Computed properties of HfMo3Zr2C2N4 (Amm2)

This crystal was modelled from Hf2ZrCN2 (I4/mmm; itself made from HfN by substitution) by replacing 75% of the Hf by Mo in an ordered pattern.

The DFT code relaxed the cell in r2SCAN, with the DFT code's soft PAW datasets, plane waves to 500 eV, Gaussian smearing of 0.1 eV. A copy was also relaxed with the hybrid HSE06 and PBEsol.

Computing times, on virtual CPUs of a shared AMD EPYC server
Method | k-points | One run
r2SCAN | 7×7×7 | 1.9 min on 1 CPU
PBEsol | 7×7×7 | 59 s on 1 CPU
HSE06 | 7×7×7 | 62 s on 8 CPUs
One run is the wall time to compute the 12-atom cell from scratch, at fixed geometry with those k-points, plus any analysis of its bands, orbitals and charges, which differs between methods.

A machine-learned potential finds that this structure, once disturbed, distorts and gains at least 27 meV per atom. The formation energy's elemental references include diamond-cubic C. HSE06 tends to make a metal's bands too wide and its moments too large, so a GGA is often nearer to measurement. The density of states is a broadened average over interpolated bands, and can be 20% or more from the value at the Fermi level itself.

Formation energy (eV/atom): r2SCAN gives −0.818, HSE06 gives −0.701, PBEsol gives −0.813
Volume per atom (Å³): r2SCAN gives 11.26, HSE06 gives 11.08, PBEsol gives 11.00
Density of states within 0.4 eV of E_F (states/eV per atom): r2SCAN gives 0.48, HSE06 gives 0.35, PBEsol gives 0.51

It has no band gap in r2SCAN, and the states at the Fermi level are mainly Mo d. It has none in HSE06 either.

At 0 K, r2SCAN finds it unstable, with imaginary vibration at the zone centre (down to 278i cm⁻¹).

data_HfMo3Zr2C2N4
_symmetry_space_group_name_H-M 'Amm2'
_symmetry_Int_Tables_number 38
_cell_length_a 4.495
_cell_length_b 4.503
_cell_length_c 13.355
_cell_angle_alpha 90
_cell_angle_beta 90
_cell_angle_gamma 90
loop_
_atom_site_label
_atom_site_fract_x
_atom_site_fract_y
_atom_site_fract_z
C1 0 0 0.5033
C2 0.5 0 0.0004
N1 0.5 0 0.3252
N2 0 0 0.8315
N3 0 0 0.1702
N4 0.5 0 0.6746
Zr1 0 0 0.9962
Zr2 0.5 0 0.4942
Mo1 0 0 0.3385
Mo2 0.5 0 0.8451
Mo3 0.5 0 0.1517
Hf1 0 0 0.6689